Relaxed structures: Ga2SeS

Sheets with different numbers of (0001) layers were taken from layered Ga2SeS, stacked as in the bulk. Each sheet stands free in vacuum, and its atoms and in-plane lattice relaxed.

A sheet of Ga2SeS (P3m1), 2 layers, relaxed in PBE+D3(BJ) (GPAW):
8
Lattice="3.6925 0 0 -1.8462 3.1978 0 0 0 25.4937" pbc="T T F"
Se 0 0 6.461
Ga 0 2.132 7.69
Ga 0 2.132 10.145
S 0 0 11.203
Se 1.846 1.066 14.287
Ga 0 0 15.514
Ga 0 0 17.969
S 1.846 1.066 19.031

A sheet of Ga2SeS (P3m1), 3 layers, relaxed in PBE+D3(BJ) (GPAW):
12
Lattice="3.6924 0 0 -1.8462 3.1977 0 0 0 33.3114" pbc="T T F"
Se 0 0 6.444
Ga 0 2.132 7.673
Ga 0 2.132 10.128
S 0 0 11.186
Se 1.846 1.066 14.274
Ga 0 0 15.5
Ga 0 0 17.953
S 1.846 1.066 19.01
Se 0 0 22.12
Ga 0 2.132 23.345
Ga 0 2.132 25.801
S 0 0 26.862
